Relaxed structures: LaMoO4

In LaMoO4, every Mo atom was replaced by Cr or W. Each began in the structure of LaMoO4, and the atoms and the lattice relaxed within its symmetry.

LaCrO4 (started in C2/c), spin-polarized, relaxed in PBEsol (VASP) (doubtful: it relaxed to a cell whose proportions differ from the given one's by over 8%):
{"group": "I4_1/a", "origin": 2, "cell": {"a": 5.143, "c": 11.853}, "sites": [["Cr", "4b", 0, 0.25, 0.625], ["La", "4a", 0, 0.25, 0.125], ["O", "16f", 0.1249, 0.0018, 0.2988]]}

LaWO4 (C2/c), relaxed in PBEsol (VASP):
{"group": "C2/c", "cell": {"a": 6.946, "b": 11.518, "c": 5.096, "beta": 128.06}, "sites": [["La", "4e", 0, 0.1352, 0.75], ["O", "8f", 0.1154, 0.2999, 0.1187], ["O", "8f", 0.2316, 0.4733, 0.7081], ["W", "4e", 0, 0.413, 0.25]]}

LaCrO4 (C2/c), held on the lattice of LaMoO4, spin-polarized, relaxed in r2SCAN (VASP):
{"group": "C2/c", "cell": {"a": 7.201, "b": 11.551, "c": 5.153, "beta": 129.78}, "sites": [["Cr", "4e", 0, 0.3798, 0.25], ["La", "4e", 0, 0.128, 0.75], ["O", "8f", 0.1244, 0.2966, 0.1167], ["O", "8f", 0.2424, 0.4498, 0.603]]}

LaCrO4 (C2/c), held on the lattice of LaMoO4, spin-polarized, relaxed in PBEsol (VASP):
{"group": "C2/c", "cell": {"a": 7.083, "b": 11.421, "c": 5.11, "beta": 129.27}, "sites": [["Cr", "4e", 0, 0.3785, 0.25], ["La", "4e", 0, 0.127, 0.75], ["O", "8f", 0.1243, 0.2947, 0.1158], ["O", "8f", 0.2423, 0.4505, 0.5961]]}
